Crystal record: In2Se2HI (Pmm2)

This crystal was modelled from Y2Se2HI (Pmm2; itself made from YSeH by substitution) by replacing Y by In.

Method
PBE+D3(BJ): plane-wave DFT (VASP), gave the structure

Computing times, on virtual CPUs of a shared server
Method | k-points | One run
PBE+D3(BJ) (VASP) | 10×10×4 | 2.1 min on 4 CPUs
One run is the wall time to compute the 6-atom cell from scratch, at fixed geometry with those k-points, plus any analysis of its bands, orbitals and charges, which differs between methods.

A machine-learned potential finds that this structure, once disturbed, distorts and gains at least 191 meV per atom. The density of states is a broadened average over interpolated bands, and can be 20% or more from the value at the Fermi level itself. The formation energy's elemental references include the I2 molecule.

Structure
The crystal is orthorhombic (Pmm2). Its primitive cell in POSCAR format:
In2Se2HI
1.0
0 -3.762 0
0 0 3.8594
-9.401 0 0
H Se In I
1 2 2 1
Direct
0 0 0.6794
0.5 0.5 0.8072
0 0.5 0.4319
0 0 0.8953
0.5 0 0.5399
0.5 0 0.1463

Properties
Property | PBE+D3(BJ)
Formation energy (eV/atom) | −0.114
Volume per atom (Å³) | 22.75
Density of states at E_F (states/eV per atom) | 0.52

It has no band gap in PBE+D3(BJ), and the states at the Fermi level are mainly Se p and I p.